Relaxed structures: CdHgSeTe

In CdHgSeTe, every Hg atom was replaced by Be, Zn or Pb. Each began in the structure of CdHgSeTe, and the atoms and the lattice relaxed within its symmetry.

CdHgSeTe (Pmm2), relaxed in PBE (VASP):
{"group": "Pmm2", "cell": {"a": 4.558, "b": 4.564, "c": 6.419}, "sites": [["Cd", "1a", 0, 0, 0.983], ["Hg", "1d", 0.5, 0.5, 0.5147], ["Se", "1c", 0.5, 0, 0.7537], ["Te", "1b", 0, 0.5, 0.2486]]}

CdHgSeTe (Pmm2), relaxed in PW91 (GPAW):
{"group": "Pmm2", "cell": {"a": 4.543, "b": 4.551, "c": 6.399}, "sites": [["Cd", "1a", 0, 0, 0.9835], ["Hg", "1d", 0.5, 0.5, 0.5145], ["Se", "1c", 0.5, 0, 0.7547], ["Te", "1b", 0, 0.5, 0.2474]]}

CdHgSeTe (Pmm2), relaxed in PBE+D3(BJ) (CP2K):
{"group": "Pmm2", "cell": {"a": 4.51, "b": 4.514, "c": 6.34}, "sites": [["Cd", "1a", 0, 0, 0.9818], ["Hg", "1d", 0.5, 0.5, 0.5168], ["Se", "1c", 0.5, 0, 0.7539], ["Te", "1b", 0, 0.5, 0.2475]]}

CdBeSeTe (Pmm2), relaxed in PBE (VASP):
{"group": "Pmm2", "cell": {"a": 4.074, "b": 4.163, "c": 6.109}, "sites": [["Be", "1d", 0.5, 0.5, 0.484], ["Cd", "1a", 0, 0, 0.0195], ["Se", "1b", 0, 0.5, 0.2939], ["Te", "1c", 0.5, 0, 0.7027]]}

CdZnSeTe (Pmm2), relaxed in PBE (VASP):
{"group": "Pmm2", "cell": {"a": 4.339, "b": 4.388, "c": 6.218}, "sites": [["Cd", "1a", 0, 0, 0.0185], ["Se", "1b", 0, 0.5, 0.2701], ["Te", "1c", 0.5, 0, 0.7271], ["Zn", "1d", 0.5, 0.5, 0.4844]]}

CdPbSeTe (Pmm2), unstable to distortion according to a learned potential, relaxed in PW91 (GPAW):
{"group": "Pmm2", "cell": {"a": 4.551, "b": 4.899, "c": 6.822}, "sites": [["Cd", "1a", 0, 0, 0.9881], ["Pb", "1d", 0.5, 0.5, 0.5255], ["Se", "1c", 0.5, 0, 0.7751], ["Te", "1b", 0, 0.5, 0.2113]]}

CdPbSeTe (Pmm2), unstable to distortion according to a learned potential, relaxed in r2SCAN (VASP):
{"group": "Pmm2", "cell": {"a": 4.505, "b": 4.906, "c": 6.773}, "sites": [["Cd", "1a", 0, 0, 0.9883], ["Pb", "1d", 0.5, 0.5, 0.5277], ["Se", "1c", 0.5, 0, 0.7741], ["Te", "1b", 0, 0.5, 0.21]]}

CdPbSeTe (Pmm2), unstable to distortion according to a learned potential, relaxed in PBE+D3(BJ) (CP2K):
{"group": "Pmm2", "cell": {"a": 4.493, "b": 4.932, "c": 6.776}, "sites": [["Cd", "1a", 0, 0, 0.9897], ["Pb", "1d", 0.5, 0.5, 0.5283], ["Se", "1c", 0.5, 0, 0.775], ["Te", "1b", 0, 0.5, 0.207]]}

CdPbSeTe (Pmm2), held on the lattice of CdHgSeTe, relaxed in PBE (VASP):
{"group": "Pmm2", "cell": {"a": 4.558, "b": 4.564, "c": 6.419}, "sites": [["Cd", "1a", 0, 0, 0.9799], ["Pb", "1d", 0.5, 0.5, 0.5215], ["Se", "1c", 0.5, 0, 0.7835], ["Te", "1b", 0, 0.5, 0.2151]]}
